Relaxed structures: GaAlAsSb

One point defect at a time was put into GaAlAsSb: Al vacancy (next to 3 As and 1 Sb); Ga-on-Sb antisite (next to 4 Ga). The perfect cell has 36 atoms. Its lattice was held, and the atoms relaxed.

GaAlAsSb (P3m1), relaxed in r2SCAN (VASP):
{"group": "P3m1", "cell": {"a": 4.182, "c": 20.526}, "sites": [["Al", "1a", 0, 0, 0.4846], ["Al", "1b", "1/3", "2/3", 0.6628], ["Al", "1c", "2/3", "1/3", 0.3279], ["As", "1a", 0, 0, 0.1341], ["As", "1b", "1/3", "2/3", 0.2917], ["As", "1c", "2/3", "1/3", 0.4481], ["Ga", "1a", 0, 0, 0.0146], ["Ga", "1b", "1/3", "2/3", 0.1713], ["Ga", "1c", "2/3", "1/3", 0.8396], ["Sb", "1a", 0, 0, 0.6145], ["Sb", "1b", "1/3", "2/3", 0.7927], ["Sb", "1c", "2/3", "1/3", 0.9681]]}

GaAlAsSb (P3m1), relaxed in PBEsol (VASP):
{"group": "P3m1", "cell": {"a": 4.176, "c": 20.491}, "sites": [["Al", "1a", 0, 0, 0.4842], ["Al", "1b", "1/3", "2/3", 0.6629], ["Al", "1c", "2/3", "1/3", 0.3274], ["As", "1a", 0, 0, 0.1346], ["As", "1b", "1/3", "2/3", 0.2914], ["As", "1c", "2/3", "1/3", 0.448], ["Ga", "1a", 0, 0, 0.0153], ["Ga", "1b", "1/3", "2/3", 0.1708], ["Ga", "1c", "2/3", "1/3", 0.8401], ["Sb", "1a", 0, 0, 0.6143], ["Sb", "1b", "1/3", "2/3", 0.7928], ["Sb", "1c", "2/3", "1/3", 0.9682]]}

GaAlAsSb (P3m1), relaxed in SOGGA (VASP):
{"group": "P3m1", "cell": {"a": 4.162, "c": 20.427}, "sites": [["Al", "1a", 0, 0, 0.5161], ["Al", "1b", "1/3", "2/3", 0.6728], ["Al", "1c", "2/3", "1/3", 0.3369], ["As", "1a", 0, 0, 0.8652], ["As", "1b", "1/3", "2/3", 0.5522], ["As", "1c", "2/3", "1/3", 0.7089], ["Ga", "1a", 0, 0, 0.9844], ["Ga", "1b", "1/3", "2/3", 0.1596], ["Ga", "1c", "2/3", "1/3", 0.8294], ["Sb", "1a", 0, 0, 0.386], ["Sb", "1b", "1/3", "2/3", 0.0316], ["Sb", "1c", "2/3", "1/3", 0.207]]}

A neutral Al vacancy (next to 3 As and 1 Sb) in GaAlAsSb (P3m1), 36-atom cell, relaxed in r2SCAN (VASP):
{"group": "P31m", "cell": {"a": 7.243, "c": 20.526}, "sites": [["Al", "2b", "1/3", "2/3", 0.4948], ["Al", "3c", 0, 0.256, 0.6589], ["Al", "3c", 0, 0.6686, 0.3328], ["As", "1a", 0, 0, 0.1369], ["As", "2b", "1/3", "2/3", 0.1377], ["As", "3c", 0, 0.3339, 0.2964], ["As", "3c", 0, 0.6582, 0.4535], ["Ga", "1a", 0, 0, 0.0162], ["Ga", "2b", "1/3", "2/3", 0.0177], ["Ga", "3c", 0, 0.3332, 0.175], ["Ga", "3c", 0, 0.6671, 0.8395], ["Sb", "1a", 0, 0, 0.5177], ["Sb", "2b", "1/3", "2/3", 0.6245], ["Sb", "3c", 0, 0.3302, 0.79], ["Sb", "3c", 0, 0.6648, 0.9689]]}

A neutral Al vacancy (next to 3 As and 1 Sb) in GaAlAsSb (P3m1), 36-atom cell, relaxed in PBEsol (VASP):
{"group": "P31m", "cell": {"a": 7.233, "c": 20.491}, "sites": [["Al", "2b", "1/3", "2/3", 0.4958], ["Al", "3c", 0, 0.2505, 0.6573], ["Al", "3c", 0, 0.669, 0.3334], ["As", "1a", 0, 0, 0.1368], ["As", "2b", "1/3", "2/3", 0.1379], ["As", "3c", 0, 0.3343, 0.2966], ["As", "3c", 0, 0.6598, 0.4547], ["Ga", "1a", 0, 0, 0.0159], ["Ga", "2b", "1/3", "2/3", 0.0179], ["Ga", "3c", 0, 0.333, 0.1749], ["Ga", "3c", 0, 0.6679, 0.8389], ["Sb", "1a", 0, 0, 0.5197], ["Sb", "2b", "1/3", "2/3", 0.6258], ["Sb", "3c", 0, 0.3306, 0.7885], ["Sb", "3c", 0, 0.6644, 0.9683]]}

A neutral Al vacancy (next to 3 As and 1 Sb) in GaAlAsSb (P3m1), 36-atom cell, relaxed in SOGGA (VASP):
{"group": "P31m", "cell": {"a": 7.208, "c": 20.427}, "sites": [["Al", "2b", "1/3", "2/3", 0.4958], ["Al", "3c", 0, 0.2482, 0.6555], ["Al", "3c", 0, 0.6693, 0.3341], ["As", "1a", 0, 0, 0.137], ["As", "2b", "1/3", "2/3", 0.1381], ["As", "3c", 0, 0.3346, 0.2969], ["As", "3c", 0, 0.6616, 0.4555], ["Ga", "1a", 0, 0, 0.0161], ["Ga", "2b", "1/3", "2/3", 0.0182], ["Ga", "3c", 0, 0.3331, 0.1753], ["Ga", "3c", 0, 0.6675, 0.8384], ["Sb", "1a", 0, 0, 0.5231], ["Sb", "2b", "1/3", "2/3", 0.6261], ["Sb", "3c", 0, 0.3301, 0.7872], ["Sb", "3c", 0, 0.6643, 0.9679]]}

A neutral Ga-on-Sb antisite (next to 4 Ga) in GaAlAsSb (P3m1), 36-atom cell, relaxed in r2SCAN (VASP):
{"group": "P31m", "cell": {"a": 7.243, "c": 20.526}, "sites": [["Al", "1a", 0, 0, 0.3277], ["Al", "2b", "1/3", "2/3", 0.3278], ["Al", "3c", 0, 0.3332, 0.484], ["Al", "3c", 0, 0.6656, 0.6628], ["As", "1a", 0, 0, 0.4478], ["As", "2b", "1/3", "2/3", 0.448], ["As", "3c", 0, 0.3336, 0.134], ["As", "3c", 0, 0.6665, 0.2919], ["Ga", "1a", 0, 0, 0.8461], ["Ga", "1a", 0, 0, 0.9629], ["Ga", "2b", "1/3", "2/3", 0.8402], ["Ga", "3c", 0, 0.3087, 0.0148], ["Ga", "3c", 0, 0.6682, 0.1716], ["Sb", "2b", "1/3", "2/3", 0.9689], ["Sb", "3c", 0, 0.3326, 0.6139], ["Sb", "3c", 0, 0.6704, 0.7921]]}

A neutral Ga-on-Sb antisite (next to 4 Ga) in GaAlAsSb (P3m1), 36-atom cell, relaxed in PBEsol (VASP):
{"group": "P31m", "cell": {"a": 7.233, "c": 20.491}, "sites": [["Al", "1a", 0, 0, 0.3275], ["Al", "2b", "1/3", "2/3", 0.3276], ["Al", "3c", 0, 0.3331, 0.484], ["Al", "3c", 0, 0.6654, 0.6631], ["As", "1a", 0, 0, 0.4479], ["As", "2b", "1/3", "2/3", 0.4481], ["As", "3c", 0, 0.3339, 0.1339], ["As", "3c", 0, 0.6665, 0.2917], ["Ga", "1a", 0, 0, 0.8461], ["Ga", "1a", 0, 0, 0.9628], ["Ga", "2b", "1/3", "2/3", 0.8406], ["Ga", "3c", 0, 0.3081, 0.0147], ["Ga", "3c", 0, 0.6685, 0.1713], ["Sb", "2b", "1/3", "2/3", 0.9691], ["Sb", "3c", 0, 0.3324, 0.6138], ["Sb", "3c", 0, 0.6704, 0.7924]]}

A neutral Ga-on-Sb antisite (next to 4 Ga) in GaAlAsSb (P3m1), 36-atom cell, relaxed in SOGGA (VASP):
{"group": "P31m", "cell": {"a": 7.208, "c": 20.427}, "sites": [["Al", "1a", 0, 0, 0.3272], ["Al", "2b", "1/3", "2/3", 0.3274], ["Al", "3c", 0, 0.3331, 0.4837], ["Al", "3c", 0, 0.6651, 0.6633], ["As", "1a", 0, 0, 0.4477], ["As", "2b", "1/3", "2/3", 0.448], ["As", "3c", 0, 0.334, 0.1341], ["As", "3c", 0, 0.6665, 0.2915], ["Ga", "1a", 0, 0, 0.846], ["Ga", "1a", 0, 0, 0.9626], ["Ga", "2b", "1/3", "2/3", 0.841], ["Ga", "3c", 0, 0.3076, 0.0149], ["Ga", "3c", 0, 0.6684, 0.1712], ["Sb", "2b", "1/3", "2/3", 0.9694], ["Sb", "3c", 0, 0.3321, 0.6136], ["Sb", "3c", 0, 0.6701, 0.7927]]}
